Relaxed structures: Ca6BiSiN2

One point defect at a time was put into Ca6BiSiN2: Ca vacancy; Bi-on-Si antisite. The perfect cell has 40 atoms. Its lattice was held, and the atoms relaxed.

Ca6BiSiN2 (Fm-3m), relaxed in LDA (CP2K):
{"group": "Fm-3m", "cell": {"a": 9.511}, "sites": [["Bi", "4b", 0, 0, 0.5], ["Ca", "24d", 0, 0.25, 0.25], ["N", "8c", 0.25, 0.25, 0.25], ["Si", "4a", 0, 0, 0]]}

A neutral Ca vacancy in Ca6BiSiN2 (Fm-3m), 40-atom cell, relaxed in r2SCAN (our DFT code):
{"group": "Cmmm", "cell": {"a": 13.669, "b": 13.669, "c": 9.665}, "sites": [["Bi", "4g", 0.2451, 0, 0], ["Bi", "4j", 0, 0.2509, 0.5], ["Ca", "2a", 0, 0, 0], ["Ca", "2c", 0, 0.5, 0.5], ["Ca", "2d", 0, 0, 0.5], ["Ca", "4e", 0.25, 0.25, 0], ["Ca", "4f", 0.25, 0.25, 0.5], ["Ca", "16r", 0.1206, 0.3774, 0.2348], ["Ca", "16r", 0.1253, 0.1257, 0.2502], ["N", "4k", 0, 0, 0.2514], ["N", "4l", 0, 0.5, 0.2655], ["N", "8m", 0.25, 0.25, 0.2486], ["Si", "4h", 0.2482, 0, 0.5], ["Si", "4i", 0, 0.2391, 0]]}

A neutral Ca vacancy in Ca6BiSiN2 (Fm-3m), 40-atom cell, relaxed in PBEsol (our DFT code):
{"group": "Cmmm", "cell": {"a": 13.553, "b": 13.553, "c": 9.583}, "sites": [["Bi", "4g", 0.2449, 0, 0], ["Bi", "4j", 0, 0.2513, 0.5], ["Ca", "2a", 0, 0, 0], ["Ca", "2c", 0, 0.5, 0.5], ["Ca", "2d", 0, 0, 0.5], ["Ca", "4e", 0.25, 0.25, 0], ["Ca", "4f", 0.25, 0.25, 0.5], ["Ca", "16r", 0.1206, 0.3774, 0.2348], ["Ca", "16r", 0.1253, 0.1256, 0.2503], ["N", "4k", 0, 0, 0.2514], ["N", "4l", 0, 0.5, 0.2653], ["N", "8m", 0.25, 0.25, 0.2488], ["Si", "4h", 0.2486, 0, 0.5], ["Si", "4i", 0, 0.2382, 0]]}

A neutral Ca vacancy in Ca6BiSiN2 (Fm-3m), 40-atom cell, relaxed in LDA (CP2K):
{"group": "Cmmm", "cell": {"a": 13.45, "b": 13.45, "c": 9.511}, "sites": [["Bi", "4g", 0.2443, 0, 0], ["Bi", "4j", 0, 0.2512, 0.5], ["Ca", "2a", 0, 0, 0], ["Ca", "2c", 0, 0.5, 0.5], ["Ca", "2d", 0, 0, 0.5], ["Ca", "4e", 0.25, 0.25, 0], ["Ca", "4f", 0.25, 0.25, 0.5], ["Ca", "16r", 0.1205, 0.3774, 0.2333], ["Ca", "16r", 0.1253, 0.1256, 0.2504], ["N", "4k", 0, 0, 0.2515], ["N", "4l", 0, 0.5, 0.2646], ["N", "8m", 0.25, 0.25, 0.2486], ["Si", "4h", 0.2486, 0, 0.5], ["Si", "4i", 0, 0.2379, 0]]}

A neutral Bi-on-Si antisite in Ca6BiSiN2 (Fm-3m), 40-atom cell, relaxed in r2SCAN (our DFT code):
{"group": "Pm-3m", "cell": {"a": 9.665}, "sites": [["Bi", "1a", 0, 0, 0], ["Bi", "1b", 0.5, 0.5, 0.5], ["Bi", "3d", 0, 0, 0.5], ["Ca", "12i", 0, 0.2539, 0.2539], ["Ca", "12j", 0.2507, 0.2507, 0.5], ["N", "8g", 0.2504, 0.2504, 0.2504], ["Si", "3c", 0, 0.5, 0.5]]}

A neutral Bi-on-Si antisite in Ca6BiSiN2 (Fm-3m), 40-atom cell, relaxed in PBEsol (our DFT code):
{"group": "Pm-3m", "cell": {"a": 9.583}, "sites": [["Bi", "1a", 0, 0, 0], ["Bi", "1b", 0.5, 0.5, 0.5], ["Bi", "3d", 0, 0, 0.5], ["Ca", "12i", 0, 0.254, 0.254], ["Ca", "12j", 0.2507, 0.2507, 0.5], ["N", "8g", 0.2504, 0.2504, 0.2504], ["Si", "3c", 0, 0.5, 0.5]]}

A neutral Bi-on-Si antisite in Ca6BiSiN2 (Fm-3m), 40-atom cell, relaxed in LDA (CP2K):
{"group": "Pm-3m", "cell": {"a": 9.511}, "sites": [["Bi", "1a", 0, 0, 0], ["Bi", "1b", 0.5, 0.5, 0.5], ["Bi", "3d", 0, 0, 0.5], ["Ca", "12i", 0, 0.2538, 0.2538], ["Ca", "12j", 0.2506, 0.2506, 0.5], ["N", "8g", 0.2503, 0.2503, 0.2503], ["Si", "3c", 0, 0.5, 0.5]]}
